MgMnF4 (P4/mmm)

This crystal was modelled from CaMnF4 (I4/mcm) by replacing Ca by Mg.

Structure relaxed by PBE in our DFT code. Also run on that structure: local-orbital PBEsol+U (SIESTA; U = 3.5 eV on Mn 3d) and r2SCAN+rVV10 (our DFT code). Relaxed separately: the machine-learned potential CHGNet 0.3.0.

Computing times, on virtual CPUs of a shared Intel Xeon (Granite Rapids) server
Method | k-points | One run
PBE (our DFT code) | 7×7×7 | 78 s on 1 CPU
PBEsol+U (SIESTA) | 7×7×7 | not given
r2SCAN+rVV10 (our DFT code) | 7×7×7 | 1.7 min on 2 CPUs
CHGNet 0.3.0 | n/a | under 1 s on 1 CPU
One run is the wall time to compute the 12-atom cell from scratch, at fixed geometry with those k-points, plus any analysis of its bands, orbitals and charges, which differs between methods.

A machine-learned potential finds that this structure, once disturbed, distorts and gains at least 55 meV per atom. The formation energy's elemental references include antiferromagnetic fcc Mn. Bulk MgMnF4 was computed with parallel spins. At its relaxed geometry under PBE, the lower of two antiparallel starts ends within 15 meV per magnetic atom, so the true order is left open.

Property | Method and value
Band gap (eV) | PBE gives 2.60, PBEsol+U gives 3.69, r2SCAN+rVV10 gives 3.32
Formation energy (eV/atom) | PBE gives −2.810
Spin moment per atom (μB) | PBE gives 0.83, PBEsol+U gives 0.83, r2SCAN+rVV10 gives 0.83
Volume per atom (Å³) | PBE gives 11.20, CHGNet 0.3.0 gives 11.20
Harmonic-mean electron mass (m_e) | PBE gives 0.475

In PBE the valence edge is mainly Mn d and F p; the conduction edge is mainly Mn s, F s and Mg s.

At 0 K, PBE finds it unstable against strain.

The crystal is tetragonal (P4/mmm). Its 12-atom cell in POSCAR format:
MgMnF4
1.0
-2.5566 2.5566 5.1422
2.5566 -2.5566 5.1422
2.5566 2.5566 -5.1422
F Mg Mn
8 2 2
Direct
0.3794 0.3794 0.5
0.1206 0.1206 0.5
0.6206 0.6206 0.5
0.6206 0.1206 0
0.8794 0.8794 0.5
0.8794 0.3794 0
0.3794 0.8794 0
0.1206 0.6206 0
0.75 0.75 0
0.25 0.25 0
0.5 0 0.5
0 0.5 0.5

Mg has 8 F at 2.19 Å; Mn has 8 F at 2.24 Å.